Relaxed structures: Y2HfN3

In Y2HfN3, one Y atom in 10 was replaced by La, Ta or Bi. All runs used one cell of 30 atoms, in which the atoms and the lattice relaxed.

Y2HfN3 (I4/mmm), relaxed in r2SCAN+D3(BJ)-ATM+SOC:
{"group": "I4/mmm", "cell": {"a": 3.362, "c": 14.198}, "sites": [["Hf", "2a", 0, 0, 0], ["N", "2b", 0, 0, 0.5], ["N", "4e", 0, 0, 0.1573], ["Y", "4e", 0, 0, 0.3351]]}

La substituting for Y in Y2HfN3 (I4/mmm), 1 in 10, relaxed in r2SCAN:
{"group": "I4", "cell": {"a": 7.582, "c": 14.335}, "sites": [["Hf", "2a", 0, 0, 0.6001], ["Hf", "8c", 0.1007, 0.3017, 0.0996], ["La", "2a", 0, 0, 0.2682], ["N", "2a", 0, 0, 0.0964], ["N", "2a", 0, 0, 0.4499], ["N", "2a", 0, 0, 0.7582], ["N", "8c", 0.1005, 0.3004, 0.5997], ["N", "8c", 0.1005, 0.3004, 0.943], ["N", "8c", 0.1028, 0.3099, 0.2553], ["Y", "2a", 0, 0, 0.9348], ["Y", "8c", 0.1001, 0.2987, 0.7639], ["Y", "8c", 0.1006, 0.3016, 0.4366]]}

La substituting for Y in Y2HfN3 (I4/mmm), 1 in 10, relaxed in PBEsol:
{"group": "I4", "cell": {"a": 7.525, "c": 14.233}, "sites": [["Hf", "2a", 0, 0, 0.6003], ["Hf", "8c", 0.1007, 0.3018, 0.0996], ["La", "2a", 0, 0, 0.2683], ["N", "2a", 0, 0, 0.0966], ["N", "2a", 0, 0, 0.4493], ["N", "2a", 0, 0, 0.7586], ["N", "8c", 0.1004, 0.3002, 0.5998], ["N", "8c", 0.1005, 0.3003, 0.9425], ["N", "8c", 0.1026, 0.3096, 0.2557], ["Y", "2a", 0, 0, 0.9344], ["Y", "8c", 0.1003, 0.2986, 0.7642], ["Y", "8c", 0.1006, 0.3016, 0.4364]]}

Ta substituting for Y in Y2HfN3 (I4/mmm), 1 in 10, relaxed in r2SCAN:
{"group": "I4", "cell": {"a": 7.465, "c": 14.137}, "sites": [["Hf", "2a", 0, 0, 0.3998], ["Hf", "8c", 0.0979, 0.2966, 0.9002], ["N", "2a", 0, 0, 0.2358], ["N", "2a", 0, 0, 0.5567], ["N", "2a", 0, 0, 0.9051], ["N", "8c", 0.0969, 0.2838, 0.059], ["N", "8c", 0.0996, 0.3007, 0.7424], ["N", "8c", 0.1009, 0.3003, 0.4004], ["Ta", "2a", 0, 0, 0.0609], ["Y", "2a", 0, 0, 0.7367], ["Y", "8c", 0.098, 0.3018, 0.5661], ["Y", "8c", 0.099, 0.2967, 0.2332]]}

Ta substituting for Y in Y2HfN3 (I4/mmm), 1 in 10, relaxed in PBEsol:
{"group": "I4", "cell": {"a": 7.41, "c": 14.034}, "sites": [["Hf", "2a", 0, 0, 0.4001], ["Hf", "8c", 0.0995, 0.2986, 0.8998], ["N", "2a", 0, 0, 0.2302], ["N", "2a", 0, 0, 0.5572], ["N", "2a", 0, 0, 0.9064], ["N", "8c", 0.0966, 0.282, 0.0594], ["N", "8c", 0.0995, 0.3003, 0.7423], ["N", "8c", 0.1, 0.3006, 0.4004], ["Ta", "2a", 0, 0, 0.0639], ["Y", "2a", 0, 0, 0.7363], ["Y", "8c", 0.0978, 0.302, 0.5663], ["Y", "8c", 0.0994, 0.2975, 0.2333]]}

Bi substituting for Y in Y2HfN3 (I4/mmm), 1 in 10, relaxed in r2SCAN:
{"group": "I4", "cell": {"a": 7.553, "c": 14.328}, "sites": [["Bi", "2a", 0, 0, 0.0674], ["Hf", "2a", 0, 0, 0.4018], ["Hf", "8c", 0.1026, 0.3044, 0.8992], ["N", "2a", 0, 0, 0.2517], ["N", "2a", 0, 0, 0.5591], ["N", "2a", 0, 0, 0.9015], ["N", "8c", 0.1003, 0.3005, 0.742], ["N", "8c", 0.1007, 0.301, 0.3998], ["N", "8c", 0.1027, 0.308, 0.0539], ["Y", "2a", 0, 0, 0.7355], ["Y", "8c", 0.1003, 0.3005, 0.2364], ["Y", "8c", 0.1019, 0.2993, 0.5645]]}

Bi substituting for Y in Y2HfN3 (I4/mmm), 1 in 10, relaxed in PBEsol:
{"group": "I4", "cell": {"a": 7.499, "c": 14.225}, "sites": [["Bi", "2a", 0, 0, 0.0691], ["Hf", "2a", 0, 0, 0.402], ["Hf", "8c", 0.1019, 0.3034, 0.8991], ["N", "2a", 0, 0, 0.2506], ["N", "2a", 0, 0, 0.5591], ["N", "2a", 0, 0, 0.9007], ["N", "8c", 0.1003, 0.3005, 0.7416], ["N", "8c", 0.1008, 0.3007, 0.3997], ["N", "8c", 0.1028, 0.3085, 0.0546], ["Y", "2a", 0, 0, 0.735], ["Y", "8c", 0.1003, 0.3008, 0.2362], ["Y", "8c", 0.1021, 0.2993, 0.5647]]}

Bi substituting for Y in Y2HfN3 (I4/mmm), 1 in 10, relaxed in r2SCAN+D3(BJ)-ATM+SOC:
{"group": "I4", "cell": {"a": 7.535, "c": 14.296}, "sites": [["Bi", "2a", 0, 0, 0.0687], ["Hf", "2a", 0, 0, 0.402], ["Hf", "8c", 0.1023, 0.3041, 0.8992], ["N", "2a", 0, 0, 0.2525], ["N", "2a", 0, 0, 0.5593], ["N", "2a", 0, 0, 0.9017], ["N", "8c", 0.1002, 0.3005, 0.7418], ["N", "8c", 0.101, 0.301, 0.3997], ["N", "8c", 0.1029, 0.3088, 0.0535], ["Y", "2a", 0, 0, 0.7354], ["Y", "8c", 0.1003, 0.3004, 0.2363], ["Y", "8c", 0.1023, 0.2994, 0.5646]]}
